Relaxed structures: Hf2ZrTiO8

One point defect at a time was put into Hf2ZrTiO8: O vacancy (next to 2 Hf and 1 Zr); Hf vacancy (site 1 of 2); Hf interstitial. The perfect cell has 24 atoms. Its lattice was held, and the atoms relaxed.

Hf2ZrTiO8 (Pm), relaxed in PBE (Quantum ESPRESSO):
{"group": "Pm", "cell": {"a": 5.41, "b": 3.455, "c": 7.624, "beta": 104.09}, "sites": [["Hf", "1a", 0.0107, 0, 0.9586], ["Hf", "1b", 0.4867, 0.5, 0.2943], ["O", "1a", 0.1712, 0, 0.7334], ["O", "1a", 0.1779, 0, 0.2506], ["O", "1a", 0.6668, 0, 0.756], ["O", "1a", 0.6772, 0, 0.2678], ["O", "1b", 0.3058, 0.5, 0.0108], ["O", "1b", 0.3283, 0.5, 0.5085], ["O", "1b", 0.8217, 0.5, 0.9961], ["O", "1b", 0.8618, 0.5, 0.482], ["Ti", "1a", 0.0211, 0, 0.454], ["Zr", "1b", 0.4709, 0.5, 0.7877]]}

A neutral O vacancy (next to 2 Hf and 1 Zr) in Hf2ZrTiO8 (Pm), 24-atom cell, relaxed in PBE (Quantum ESPRESSO):
23
Lattice="-5.3669 3.4546 -0.6782 5.3669 3.4546 0.6782 4.4527 0 -6.8906" pbc="T T T"
O 2.863 1.727 -7.011
O 2.772 5.182 -7.013
O -1.626 3.481 -5.808
O 1.059 3.464 -5.359
O 3.741 3.428 -5.129
Hf 2.11 1.727 -4.997
Hf 2.105 5.182 -5
O 6.426 3.445 -4.681
Ti -0.612 3.457 -4.153
O 0.27 1.727 -3.852
O 0.276 5.182 -3.817
Ti 4.755 3.452 -3.475
O 3.149 1.727 -3.269
O 3.13 5.182 -3.257
O -3.794 3.486 -2.212
O -1.153 3.431 -2.14
O 1.573 3.423 -1.534
O 4.214 3.479 -1.462
Zr 2.662 1.727 -1.247
Zr 2.65 5.182 -1.225
Hf -0.101 3.431 -0.341
O 0.934 5.182 0.077
Hf 5.266 3.478 0.338

A neutral Hf vacancy (site 1 of 2) in Hf2ZrTiO8 (Pm), 24-atom cell, spin-polarized, relaxed in PBE (Quantum ESPRESSO):
23
Lattice="-5.3669 3.4546 -0.6782 5.3669 3.4546 0.6782 4.4527 0 -6.8906" pbc="T T T"
O 2.884 1.881 -7.048
O 2.884 5.029 -7.048
O 5.622 1.924 -6.584
O 5.622 4.985 -6.584
O -1.793 3.455 -5.489
O 1.08 3.455 -5.314
O 3.707 3.455 -5.164
Hf 2.134 1.718 -5.096
Hf 2.134 5.192 -5.096
O 6.421 3.455 -4.826
Ti -0.517 3.455 -4.174
O 0.244 1.668 -3.906
O 0.244 5.242 -3.906
Ti 4.677 3.455 -3.522
O 3.031 1.953 -3.255
O 3.031 4.956 -3.255
O -1.154 3.455 -2.265
O -3.788 3.455 -2.147
O 1.542 3.455 -1.568
O 4.089 3.455 -1.61
Zr 2.675 1.683 -1.211
Zr 2.675 5.226 -1.211
Hf -0.194 3.455 -0.336

A neutral Hf interstitial in Hf2ZrTiO8 (Pm), 24-atom cell, relaxed in PBE (Quantum ESPRESSO):
25
Lattice="-5.3669 3.4546 -0.6782 5.3669 3.4546 0.6782 4.4527 0 -6.8906" pbc="T T T"
Hf -0.926 3.493 -7.299
O 2.987 1.727 -6.93
O 2.874 5.182 -6.898
Hf 4.441 3.416 -6.621
O 0.575 3.466 -5.725
Hf 1.705 1.727 -5.065
O 3.089 3.378 -5.079
Hf 1.939 5.182 -5.127
O 5.942 3.444 -5.047
O 8.456 3.531 -4.401
Ti -0.921 3.5 -4.21
O 0.284 5.182 -3.911
O 0.174 1.727 -3.618
Ti 4.445 3.41 -3.531
O 2.973 5.182 -3.312
O 3.142 1.727 -3.248
Hf -1.336 1.727 -2.122
O -2.965 3.227 -2.084
Zr 1.158 5.182 -2.062
O -0.447 3.707 -1.861
O 2.401 3.682 -1.406
Zr 2.937 1.727 -1.177
O 4.92 3.202 -1.183
O 1.036 1.727 -0.289
O 0.912 5.182 0.027
